Ba3VSe5 (I4/mcm)

Ba3VSe5 was modelled from Ba3SiO5 (I4/mcm) by replacing O by Se, then replacing Si by V.

How was it computed?
Structure relaxed by r2SCAN in our DFT code. Also run on that structure: the hybrid HSE06 (VASP).

Computing times, on virtual CPUs of a shared AMD EPYC server
Method | k-points | One run
r2SCAN (our DFT code) | 4×4×4 | 1.9 min on 4 CPUs
M06-2X (VASP) | 2×2×2 | not given
HSE06 (VASP) | 2×2×2 | not given
One run is the wall time to compute the 18-atom cell from scratch, at fixed geometry with those k-points, plus any analysis of its bands, orbitals and charges, which differs between methods.

Bulk Ba3VSe5 was computed with parallel spins. At its relaxed geometry under PBEsol, one antiparallel start ends about 45 meV per magnetic atom higher, and no other order was tried.

What does the calculation predict?
Property | Method and value
Band gap (eV) | r2SCAN gives 0.00, HSE06 gives 1.16
Formation energy (eV/atom) | r2SCAN gives −1.873
Spin moment per atom (μB) | r2SCAN gives 0.11, HSE06 gives 0.11
Volume per atom (Å³) | r2SCAN gives 30.72

It has no band gap in r2SCAN. M06-2X typically makes a semiconductor's gap 2.3 eV too wide. The hybrid M06-2X in the program VASP disagrees on the band gap, giving 2.92 eV. Local-orbital PBEsol in the program CP2K has no result, as it didn't converge within the allowed steps.

What is known of its stability?
At 0 K, r2SCAN finds no imaginary vibration at the zone centre.

Where are the atoms?
The crystal is tetragonal (I4/mcm). Its primitive cell in POSCAR format:
Ba3VSe5
1.0
-4.3931 4.3931 7.1629
4.3931 -4.3931 7.1629
4.3931 4.3931 -7.1629
Se V Ba
10 2 6
Direct
0 0 0
0.5 0.5 0
0.9966 0.4966 0.7968
0.0034 0.5034 0.2032
0.4966 0.6999 0.5
0.5034 0.3001 0.5
0.6999 0.1999 0.2032
0.3001 0.8001 0.7968
0.1999 0.9966 0.5
0.8001 0.0034 0.5
0.75 0.25 0.5
0.25 0.75 0.5
0.25 0.25 0
0.75 0.75 0
0.6603 0.1603 0.8206
0.3397 0.8397 0.1794
0.1603 0.3397 0.5
0.8397 0.6603 0.5